Relaxed structures: Zr2S3Se

Sheets with different numbers of (001) layers were taken from layered Zr2S3Se, stacked as in the bulk. Indices refer to the conventional cell of the ordered crystal (Pmn21). On the hexagonal axes of the simpler crystal in which S and Se aren't told apart, (001) is of the type {0001}. Each sheet stands free in vacuum, and its atoms and in-plane lattice relaxed.

Zr2S3Se (Pmn21), relaxed in rVV10 (our DFT code):
{"group": "Pmn2_1", "cell": {"a": 3.737, "b": 6.461, "c": 12.023}, "sites": [["S", "2a", 0, 0.0824, 0.6192], ["S", "2a", 0, 0.4161, 0.1179], ["S", "2a", 0, 0.7502, 0.8784], ["Se", "2a", 0, 0.7505, 0.3625], ["Zr", "2a", 0, 0.0817, 0.0016], ["Zr", "2a", 0, 0.4145, 0.498]]}

Zr2S3Se (Pmn21), relaxed in r2SCAN+D3(BJ) (our DFT code):
{"group": "Pmn2_1", "cell": {"a": 3.704, "b": 6.406, "c": 12.038}, "sites": [["S", "2a", 0, 0.0823, 0.6173], ["S", "2a", 0, 0.4157, 0.1162], ["S", "2a", 0, 0.7498, 0.88], ["Se", "2a", 0, 0.7503, 0.365], ["Zr", "2a", 0, 0.0813, 0.0005], ["Zr", "2a", 0, 0.4146, 0.4984]]}

A sheet of Zr2S3Se (Pmn21), 1 layer, relaxed in HSE06+D3 (VASP):
6
Lattice="6.397 0 0 0 3.6946 0 0 0 16.0856" pbc="T T F"
S 3.739 0 6.531
S 0.524 1.847 6.52
Zr 5.877 0 7.933
Zr 2.652 1.847 7.944
S 1.602 0 9.367
Se 4.795 1.847 9.564

A sheet of Zr2S3Se (Pmn21), 1 layer, relaxed in rVV10 (our DFT code):
6
Lattice="6.4637 0 0 0 3.7392 0 0 0 16.0856" pbc="T T F"
S 3.777 0 6.515
S 0.53 1.87 6.501
Zr 5.937 0 7.92
Zr 2.68 1.87 7.949
S 1.618 0 9.385
Se 4.848 1.87 9.592

A sheet of Zr2S3Se (Pmn21), 1 layer, relaxed in r2SCAN+D3(BJ) (our DFT code):
6
Lattice="6.4162 0 0 0 3.7105 0 0 0 16.0856" pbc="T T F"
S 3.75 0 6.531
S 0.526 1.855 6.52
Zr 5.894 0 7.93
Zr 2.66 1.855 7.947
S 1.607 0 9.369
Se 4.811 1.855 9.563

A sheet of Zr2S3Se (Pmn21), 2 layers, relaxed in HSE06+D3 (VASP):
12
Lattice="6.3933 0 0 0 3.6923 0 0 0 22.0974" pbc="T T F"
S 3.734 0 6.424
S 0.526 1.846 6.409
Zr 5.873 0 7.821
Zr 2.65 1.846 7.84
S 1.599 0 9.262
Se 4.795 1.846 9.449
S 5.871 0 12.643
S 2.655 1.846 12.652
Zr 3.742 0 14.064
Zr 0.521 1.846 14.055
S 4.791 1.846 15.488
Se 1.602 0 15.685

A sheet of Zr2S3Se (Pmn21), 2 layers, relaxed in rVV10 (our DFT code):
12
Lattice="6.4622 0 0 0 3.738 0 0 0 22.0974" pbc="T T F"
S 3.767 0 6.508
S 0.532 1.869 6.487
Zr 5.933 0 7.901
Zr 2.675 1.869 7.948
S 1.609 0 9.385
Se 4.849 1.869 9.574
S 5.939 0 12.523
S 2.687 1.869 12.532
Zr 0.53 1.869 13.945
Zr 3.785 0 13.969
S 4.846 1.869 15.405
Se 1.621 0 15.616

A sheet of Zr2S3Se (Pmn21), 2 layers, relaxed in r2SCAN+D3(BJ) (our DFT code):
12
Lattice="6.4111 0 0 0 3.7072 0 0 0 22.0974" pbc="T T F"
S 3.74 0 6.522
S 0.528 1.854 6.503
Zr 5.887 0 7.91
Zr 2.655 1.854 7.942
S 1.599 0 9.364
Se 4.81 1.854 9.542
S 5.89 0 12.547
S 2.664 1.854 12.554
Zr 3.754 0 13.969
Zr 0.524 1.854 13.957
S 4.806 1.854 15.393
Se 1.608 0 15.59

A sheet of Zr2S3Se (Pmn21), 4 layers, relaxed in HSE06+D3 (VASP):
24
Lattice="6.3917 0 0 0 3.6914 0 0 0 34.1211" pbc="T T F"
S 3.733 0 6.226
S 0.526 1.846 6.211
Zr 5.872 0 7.623
Zr 2.649 1.846 7.643
S 1.598 0 9.065
Se 4.794 1.846 9.252
S 5.864 0 12.437
S 2.653 1.846 12.449
Zr 0.516 1.846 13.846
Zr 3.739 0 13.864
S 4.789 1.846 15.286
Se 1.595 0 15.474
S 0.532 1.846 18.64
S 3.743 0 18.652
Zr 5.879 0 20.049
Zr 2.657 1.846 20.066
S 1.607 0 21.488
Se 4.8 1.846 21.677
S 5.866 0 24.865
S 2.65 1.846 24.873
Zr 3.738 0 26.286
Zr 0.517 1.846 26.277
S 4.786 1.846 27.71
Se 1.598 0 27.908

A sheet of Zr2S3Se (Pmn21), 4 layers, relaxed in rVV10 (our DFT code):
24
Lattice="6.4653 0 0 0 3.7391 0 0 0 34.1211" pbc="T T F"
S 0.532 1.87 6.547
S 3.766 0 6.57
Zr 5.933 0 7.958
Zr 2.674 1.87 8.01
S 1.607 0 9.445
Se 4.85 1.87 9.631
S 5.935 0 12.535
S 2.693 1.87 12.551
Zr 0.531 1.87 13.947
Zr 3.788 0 13.992
S 4.853 1.87 15.427
Se 1.615 0 15.616
S 3.774 0 18.517
S 0.532 1.87 18.502
Zr 5.936 0 19.914
Zr 2.679 1.87 19.958
S 1.614 0 21.393
Se 4.852 1.87 21.584
S 5.942 0 24.489
S 2.688 1.87 24.496
Zr 3.787 0 25.933
Zr 0.531 1.87 25.909
S 4.849 1.87 27.368
Se 1.622 0 27.579

A sheet of Zr2S3Se (Pmn21), 4 layers, relaxed in r2SCAN+D3(BJ) (our DFT code):
24
Lattice="6.4086 0 0 0 3.706 0 0 0 34.1211" pbc="T T F"
S 3.737 0 6.541
S 0.527 1.853 6.522
Zr 5.884 0 7.929
Zr 2.653 1.853 7.963
S 1.597 0 9.385
Se 4.807 1.853 9.561
S 5.881 0 12.539
S 2.665 1.853 12.552
Zr 0.522 1.853 13.944
Zr 3.752 0 13.972
S 4.806 1.853 15.394
Se 1.6 0 15.573
S 0.529 1.853 18.537
S 3.746 0 18.55
Zr 5.889 0 19.942
Zr 2.659 1.853 19.969
S 1.605 0 21.391
Se 4.81 1.853 21.571
S 5.888 0 24.551
S 2.662 1.853 24.557
Zr 3.752 0 25.973
Zr 0.524 1.853 25.961
S 4.803 1.853 27.397
Se 1.607 0 27.594
